Relaxed structures: TaCu

In TaCu, every Ta atom was replaced by Nb, Mo or Re. Each began in the structure of TaCu, and the atoms and the lattice relaxed within its symmetry.

TaCu (P4/mmm), relaxed in PBEsol (VASP):
{"group": "P4/mmm", "cell": {"a": 2.756, "c": 3.832}, "sites": [["Cu", "1a", 0, 0, 0], ["Ta", "1d", 0.5, 0.5, 0.5]]}

NbCu (P4/mmm), relaxed in PBEsol (VASP):
{"group": "P4/mmm", "cell": {"a": 2.738, "c": 3.904}, "sites": [["Cu", "1a", 0, 0, 0], ["Nb", "1d", 0.5, 0.5, 0.5]]}

MoCu (P4/mmm), relaxed in PBE (GPAW):
{"group": "P4/mmm", "cell": {"a": 2.593, "c": 4.137}, "sites": [["Cu", "1a", 0, 0, 0], ["Mo", "1d", 0.5, 0.5, 0.5]]}

ReCu (P4/mmm), unstable to distortion according to a learned potential, relaxed in PBE (GPAW):
{"group": "P4/mmm", "cell": {"a": 2.589, "c": 4.054}, "sites": [["Cu", "1a", 0, 0, 0], ["Re", "1d", 0.5, 0.5, 0.5]]}

ReCu (P4/mmm), held on the lattice of TaCu, relaxed in PBE (GPAW):
{"group": "P4/mmm", "cell": {"a": 2.798, "c": 3.877}, "sites": [["Cu", "1a", 0, 0, 0], ["Re", "1d", 0.5, 0.5, 0.5]]}
